Relaxed structures: GaAl2As2Sb

One point defect at a time was put into GaAl2As2Sb: Ga-on-Al antisite (next to 1 As and 3 Sb); Ga vacancy; Sb-on-Ga antisite. The perfect cell has 24 atoms. Its lattice was held, and the atoms relaxed.

A neutral Ga-on-Al antisite (next to 1 As and 3 Sb) in GaAl2As2Sb (P3m1), 24-atom cell, relaxed in PBEsol (VASP):
{"group": "P3m1", "cell": {"a": 8.258, "c": 10.121}, "sites": [["Al", "1c", "2/3", "1/3", 0.3341], ["Al", "3d", 0.0009, 0.5005, 0.016], ["Al", "3d", 0.1661, 0.3323, 0.3333], ["As", "1a", 0, 0, 0.2556], ["As", "1c", "2/3", "1/3", 0.5775], ["As", "3d", 0.0002, 0.5001, 0.259], ["As", "3d", 0.1663, 0.3327, 0.5767], ["Ga", "1a", 0, 0, 0.0121], ["Ga", "1b", "1/3", "2/3", 0.6513], ["Ga", "3d", 0.3331, 0.1666, 0.6531], ["Sb", "1b", "1/3", "2/3", 0.9126], ["Sb", "3d", 0.3335, 0.1667, 0.9143]]}

A neutral Ga vacancy in GaAl2As2Sb (P3m1), 24-atom cell, relaxed in PBEsol (VASP):
{"group": "P3m1", "cell": {"a": 8.258, "c": 10.121}, "sites": [["Al", "1b", "1/3", "2/3", 0.3306], ["Al", "1c", "2/3", "1/3", 0.023], ["Al", "3d", 0.1551, 0.3101, 0.0122], ["Al", "3d", 0.3304, 0.1652, 0.3462], ["As", "1b", "1/3", "2/3", 0.5774], ["As", "1c", "2/3", "1/3", 0.2681], ["As", "3d", 0.164, 0.3279, 0.2582], ["As", "3d", 0.3106, 0.1553, 0.5921], ["Ga", "3d", 0.5052, 0.0104, 0.6446], ["Sb", "1a", 0, 0, 0.8536], ["Sb", "3d", 0.003, 0.5015, 0.9115]]}

A neutral Sb-on-Ga antisite in GaAl2As2Sb (P3m1), 24-atom cell, relaxed in PBEsol (VASP):
{"group": "P3m1", "cell": {"a": 8.258, "c": 10.121}, "sites": [["Al", "1b", "1/3", "2/3", 0.3358], ["Al", "1c", "2/3", "1/3", 0.0074], ["Al", "3d", 0.1698, 0.3395, 0.0198], ["Al", "3d", 0.3386, 0.1693, 0.3292], ["As", "1b", "1/3", "2/3", 0.5777], ["As", "1c", "2/3", "1/3", 0.2477], ["As", "3d", 0.1671, 0.3342, 0.2622], ["As", "3d", 0.3664, 0.1832, 0.5711], ["Ga", "3d", 0.0054, 0.5027, 0.6555], ["Sb", "1a", 0, 0, 0.6461], ["Sb", "1a", 0, 0, 0.9316], ["Sb", "3d", 0.0018, 0.5009, 0.9135]]}
